Relaxed structures: Ag3VO4

In Ag3VO4, one O atom in 16 (3-fold site) was replaced by N, F or Cl. All runs used one cell of 32 atoms, in which the atoms and the lattice relaxed.

N substituting for O (3-fold site) in Ag3VO4 (P-1), 1 in 16, relaxed in r2SCAN:
32
Lattice="2.4764 -5.031 0.0253 7.52 5.0764 0.0412 -2.4428 -0.6968 9.0849" pbc="T T T"
Ag 5.033 0.008 0.079
Ag 2.706 -1.984 0.937
O 8.309 1.474 0.923
O 3.305 1.43 0.961
Ag 5.299 3.035 0.955
O 1.272 -0.265 1.891
O 6.348 -0.317 1.919
V 2.28 1.086 2.29
V 7.307 1.126 2.312
O 3.792 -2.551 2.71
N 6.269 2.492 2.717
Ag 0.17 -0.969 3.621
O 3.27 0.689 3.632
Ag 5.246 -0.842 3.7
O 8.357 0.83 3.659
Ag 5.063 2.191 4.465
Ag 2.484 -2.864 4.597
Ag 2.261 0.164 5.434
Ag 7.285 0.247 5.425
O 4.217 -1.49 5.526
O -0.744 -1.343 5.575
O 3.879 1.947 6.373
O 1.19 -3.146 6.508
V 5.283 -1.769 6.83
V 0.253 -1.728 6.893
O 6.195 -0.333 7.181
O 1.314 -0.388 7.268
O 4.349 -2.156 8.216
O -0.782 -2.032 8.226
Ag 4.82 1.367 8.234
Ag 2.312 -3.691 8.262
Ag 7.514 -0.616 9.137

N substituting for O (3-fold site) in Ag3VO4 (P-1), 1 in 16, relaxed in PBEsol:
32
Lattice="2.4922 -4.9513 0.0243 7.5147 4.9697 0.022 -2.4611 -0.6859 8.9606" pbc="T T T"
Ag 5.036 0.018 0.069
Ag 2.729 -1.964 0.915
O 3.257 1.41 0.936
O 8.297 1.441 0.898
Ag 5.307 2.974 0.928
O 6.305 -0.355 1.848
O 1.216 -0.312 1.831
V 2.22 1.051 2.25
V 7.269 1.092 2.264
O 3.753 -2.498 2.696
N 6.246 2.475 2.689
Ag 0.173 -0.945 3.584
Ag 5.258 -0.831 3.641
O 3.234 0.635 3.568
O 8.327 0.777 3.599
Ag 5.043 2.139 4.378
Ag 2.489 -2.832 4.53
Ag 2.239 0.134 5.339
Ag 7.272 0.205 5.334
O 4.248 -1.457 5.432
O -0.719 -1.299 5.5
O 3.89 1.861 6.245
O 1.233 -3.126 6.386
V 5.323 -1.762 6.725
V 0.296 -1.702 6.799
O 6.245 -0.325 7.105
O 1.351 -0.349 7.189
Ag 2.291 -3.63 8.149
O 4.367 -2.156 8.093
O -0.756 -2.02 8.116
Ag 4.797 1.328 8.107
Ag 7.503 -0.646 8.991

F substituting for O (3-fold site) in Ag3VO4 (P-1), 1 in 16, relaxed in r2SCAN:
32
Lattice="2.508 -5.0227 -0.006 7.4893 5.0052 0.0764 -2.4349 -0.6223 9.3277" pbc="T T T"
Ag 7.428 4.811 0.086
Ag 5.183 3.008 0.739
Ag 2.799 -1.916 0.878
O 3.362 1.375 0.945
O 8.482 1.317 1.093
O 6.611 -0.444 2.115
O 1.409 -0.276 2.086
V 7.522 0.954 2.424
V 2.397 1.119 2.361
O 3.912 -2.522 2.66
F 6.426 2.366 2.809
O 3.436 0.894 3.719
Ag 5.318 -0.85 3.812
O 8.474 0.766 3.81
Ag 0.359 -0.845 3.884
Ag 2.581 -2.794 4.692
Ag 4.95 2.146 4.922
O -0.862 -1.529 5.578
O 4.156 -1.355 5.582
Ag 7.29 0.198 5.636
Ag 2.315 0.292 5.558
O 1.194 -3.115 6.626
O 3.516 1.963 6.804
V 0.169 -1.762 6.958
V 5.066 -1.642 7.025
O 1.096 -0.346 7.239
O 6.092 -0.294 7.404
O 3.936 -1.869 8.297
Ag 2.279 -3.72 8.437
O -0.777 -2.051 8.374
Ag 4.812 1.351 8.56
Ag 2.557 -0.451 9.295

F substituting for O (3-fold site) in Ag3VO4 (P-1), 1 in 16, relaxed in PBEsol:
32
Lattice="2.4874 -4.9305 -0.0055 7.466 4.9322 0.1153 -2.3877 -0.5982 9.2165" pbc="T T T"
Ag 7.425 4.76 0.114
Ag 5.181 2.982 0.737
Ag 2.794 -1.886 0.876
O 3.352 1.377 0.937
O 8.436 1.303 1.073
O 6.553 -0.458 2.103
O 1.402 -0.29 2.067
V 7.472 0.946 2.415
V 2.38 1.114 2.355
O 3.862 -2.435 2.663
F 6.406 2.372 2.818
O 3.434 0.902 3.709
Ag 5.331 -0.83 3.808
O 8.447 0.748 3.789
Ag 0.389 -0.814 3.864
Ag 2.573 -2.733 4.643
Ag 4.951 2.137 4.907
O -0.837 -1.496 5.515
O 4.169 -1.316 5.531
Ag 2.32 0.303 5.494
Ag 7.259 0.229 5.575
O 1.241 -3.082 6.538
O 3.553 1.906 6.766
V 0.218 -1.72 6.882
V 5.092 -1.587 6.972
O 1.142 -0.297 7.167
O 6.124 -0.236 7.349
O 3.938 -1.791 8.231
O -0.731 -2.003 8.304
Ag 2.284 -3.632 8.356
Ag 4.82 1.344 8.498
Ag 2.56 -0.43 9.228

Cl substituting for O (3-fold site) in Ag3VO4 (P-1), 1 in 16, relaxed in r2SCAN:
32
Lattice="2.5088 -5.1049 0.0551 7.5365 5.1103 0.225 -2.264 -0.6588 9.3224" pbc="T T T"
Ag 5.188 3.065 0.677
Ag 2.827 -1.961 1.012
O 3.344 1.452 0.984
O 8.59 1.304 1.231
O 1.428 -0.253 2.1
O 6.606 -0.392 2.151
V 2.402 1.141 2.409
V 7.598 0.927 2.528
O 3.905 -2.583 2.829
Cl 6.184 2.629 3.026
O 3.439 0.86 3.736
Ag 5.36 -0.802 3.886
O 8.517 0.687 3.918
Ag 0.492 -0.793 3.988
Ag 2.682 -2.841 4.758
Ag 5.263 1.917 5.363
Ag 2.455 0.308 5.633
O -0.683 -1.475 5.736
O 4.338 -1.322 5.722
Ag 7.504 0.145 5.816
O 1.403 -3.148 6.618
O 3.635 1.992 6.889
V 0.394 -1.791 7.044
V 5.222 -1.658 7.152
O 1.321 -0.381 7.357
O 6.283 -0.339 7.558
O 4.078 -1.891 8.414
Ag 2.445 -3.792 8.486
O -0.527 -2.15 8.466
Ag 5.091 1.382 8.638
Ag 2.719 -0.455 9.416
Ag 5.246 4.214 9.507

Cl substituting for O (3-fold site) in Ag3VO4 (P-1), 1 in 16, relaxed in PBEsol:
32
Lattice="2.4846 -5.0042 0.0527 7.532 5.0435 0.2633 -2.223 -0.6333 9.1963" pbc="T T T"
Ag 5.212 3.015 0.737
Ag 2.826 -1.923 0.993
O 3.339 1.442 0.961
O 8.537 1.316 1.209
O 1.396 -0.265 2.044
O 6.528 -0.374 2.136
V 2.374 1.128 2.376
V 7.53 0.951 2.509
O 3.859 -2.484 2.81
Cl 6.146 2.646 3.063
O 3.418 0.836 3.693
Ag 0.505 -0.761 3.927
Ag 5.385 -0.743 3.902
O 8.473 0.71 3.888
Ag 2.677 -2.765 4.689
Ag 5.277 1.98 5.324
Ag 2.461 0.307 5.546
O -0.638 -1.397 5.66
O 4.37 -1.285 5.684
Ag 7.474 0.188 5.74
O 1.451 -3.098 6.511
O 3.706 1.915 6.833
V 0.451 -1.729 6.953
V 5.281 -1.612 7.1
O 1.387 -0.319 7.28
O 6.349 -0.289 7.502
Ag 2.454 -3.683 8.379
O -0.484 -2.089 8.37
O 4.132 -1.831 8.361
Ag 5.106 1.376 8.565
Ag 2.735 -0.452 9.331
Ag 5.281 4.174 9.426
